Relaxed structures: Ni4GeSi3

In Ni4GeSi3, a fraction x of the Ge atoms was replaced by Ti. Every composition used one cell of 16 atoms with 2 of these sites, and the atoms and the lattice relaxed.

Ni4GeSi3 (R3), relaxed in AM05 (SIESTA):
{"group": "R3", "cell": {"a": 6.35, "c": 7.9}, "sites": [["Ge", "3a", 0, 0, 0.6522], ["Ni", "3a", 0, 0, 0.3464], ["Ni", "9b", 0.0971, 0.6915, 0.5524], ["Si", "9b", 0.0401, 0.2673, 0.1147]]}

Ni8TiGeSi6 (R3), relaxed in PBEsol (VASP):
{"group": "R3", "cell": {"a": 6.244, "c": 16.527}, "sites": [["Ge", "3a", 0, 0, 0.8243], ["Ni", "3a", 0, 0, 0.159], ["Ni", "3a", 0, 0, 0.6771], ["Ni", "9b", 0.0089, 0.2447, 0.9391], ["Ni", "9b", 0.0345, 0.2611, 0.4517], ["Si", "9b", 0.0945, 0.689, 0.7202], ["Si", "9b", 0.1051, 0.7254, 0.227], ["Ti", "3a", 0, 0, 0.3253]]}

Ni8TiGeSi6 (R3), relaxed in AM05 (SIESTA):
{"group": "R3", "cell": {"a": 6.242, "c": 16.459}, "sites": [["Ge", "3a", 0, 0, 0.8243], ["Ni", "3a", 0, 0, 0.1607], ["Ni", "3a", 0, 0, 0.6763], ["Ni", "9b", 0.0126, 0.2472, 0.9393], ["Ni", "9b", 0.0337, 0.2615, 0.4509], ["Si", "9b", 0.0968, 0.6915, 0.7205], ["Si", "9b", 0.1051, 0.7227, 0.2269], ["Ti", "3a", 0, 0, 0.3258]]}

Ni4TiSi3 (R3), relaxed in r2SCAN (VASP):
{"group": "R3", "cell": {"a": 6.12, "c": 8.705}, "sites": [["Ni", "3a", 0, 0, 0.3243], ["Ni", "9b", 0.1064, 0.6889, 0.5619], ["Si", "9b", 0.0469, 0.2783, 0.1146], ["Ti", "3a", 0, 0, 0.6462]]}

Ni4TiSi3 (R3), relaxed in PBEsol (VASP):
{"group": "R3", "cell": {"a": 6.118, "c": 8.658}, "sites": [["Ni", "3a", 0, 0, 0.3228], ["Ni", "9b", 0.1064, 0.6887, 0.5623], ["Si", "9b", 0.0472, 0.2813, 0.1146], ["Ti", "3a", 0, 0, 0.6465]]}

Ni4TiSi3 (R3), relaxed in AM05 (SIESTA):
{"group": "R3", "cell": {"a": 6.12, "c": 8.624}, "sites": [["Ni", "3a", 0, 0, 0.3246], ["Ni", "9b", 0.1064, 0.6897, 0.5617], ["Si", "9b", 0.0463, 0.2792, 0.1145], ["Ti", "3a", 0, 0, 0.6468]]}
